Relaxed structures: ZrTi3O8

In ZrTi3O8, every O atom was replaced by S or Se. Each began in the structure of ZrTi3O8, and the atoms and the lattice relaxed within its symmetry.

ZrTi3O8 (C222), relaxed in r2SCAN (VASP):
{"group": "C222", "cell": {"a": 5.426, "b": 9.914, "c": 5.435}, "sites": [["O", "4g", 0, 0.2135, 0], ["O", "4h", 0, 0.2915, 0.5], ["O", "8l", 0.2424, 0.4502, 0.7397], ["Ti", "2c", 0, 0.5, 0.5], ["Ti", "4k", 0.25, 0.25, 0.7445], ["Zr", "2a", 0, 0, 0]]}

ZrTi3S8 (C222), unstable to distortion according to a learned potential, relaxed in PBE (Quantum ESPRESSO):
{"group": "C222", "cell": {"a": 6.931, "b": 10.647, "c": 6.938}, "sites": [["S", "4g", 0, 0.2381, 0], ["S", "4h", 0, 0.2736, 0.5], ["S", "8l", 0.2458, 0.4754, 0.7426], ["Ti", "2c", 0, 0.5, 0.5], ["Ti", "4k", 0.25, 0.25, 0.7501], ["Zr", "2a", 0, 0, 0]]}

ZrTi3Se8 (C222), unstable to distortion according to a learned potential, relaxed in PBE (Quantum ESPRESSO):
{"group": "C222", "cell": {"a": 7.304, "b": 10.805, "c": 7.307}, "sites": [["Se", "4g", 0, 0.247, 0], ["Se", "4h", 0, 0.2651, 0.5], ["Se", "8l", 0.2463, 0.4852, 0.7433], ["Ti", "2c", 0, 0.5, 0.5], ["Ti", "4k", 0.25, 0.25, 0.7512], ["Zr", "2a", 0, 0, 0]]}
